TiWSe2 (P-3m1)

This crystal was derived from TiMoSe2 (P-3m1; itself made from VSe by substitution) by replacing Mo by W.

Method
We optimised the atoms and lattice with plane-wave PBE in VASP, keeping the symmetry. For comparison we relaxed it with the machine-learned potential PET-OMat-S.

Computing times, on virtual CPUs of a shared server
Method | k-points | One run
PBE (VASP) | 12×12×5 | 64 s on 1 CPU
rSCAN (VASP) | 12×12×5 | 3.1 min on 1 CPU
PET-OMat-S | n/a | under 1 s on 1 CPU
One run is the wall time to compute the 4-atom cell from scratch, at fixed geometry with those k-points, plus any analysis of its bands, orbitals and charges, which differs between methods.

A machine-learned potential finds that this structure, once disturbed, distorts and gains at least 93 meV per atom. The density of states is a broadened average over interpolated bands, and can be 20% or more from the value at the Fermi level itself. The Fermi velocity is from interpolated bands, which at times puts it 10 to 20% too low.

Structure
data_TiWSe2
_symmetry_space_group_name_H-M 'P-3m1'
_symmetry_Int_Tables_number 164
_cell_length_a 3.367
_cell_length_b 3.367
_cell_length_c 6.892
_cell_angle_alpha 90
_cell_angle_beta 90
_cell_angle_gamma 120
loop_
_atom_site_label
_atom_site_fract_x
_atom_site_fract_y
_atom_site_fract_z
Ti1 0 0 0.5
Se1 0.3333 0.6667 0.2529
W1 0 0 0

Stability
At 0 K, PET-OMat-S finds it unstable, with imaginary vibration in a supercell of 16 atoms (down to 102i cm⁻¹).

Properties
Property | PBE | PET-OMat-S
Formation energy (eV/atom) | −0.274 | −0.278
Volume per atom (Å³) | 16.91 | 16.89
Bulk modulus (GPa) | n/a | 145
Density of states at E_F (states/eV per atom) | 0.74 | n/a
Mean Fermi velocity (10⁵ m/s) | 3.8 | n/a

It has no band gap in PBE, and the states at the Fermi level are mainly Ti d and W d. The tight-binding model GFN1-xTB has no result, as it relaxes the crystal to another structure.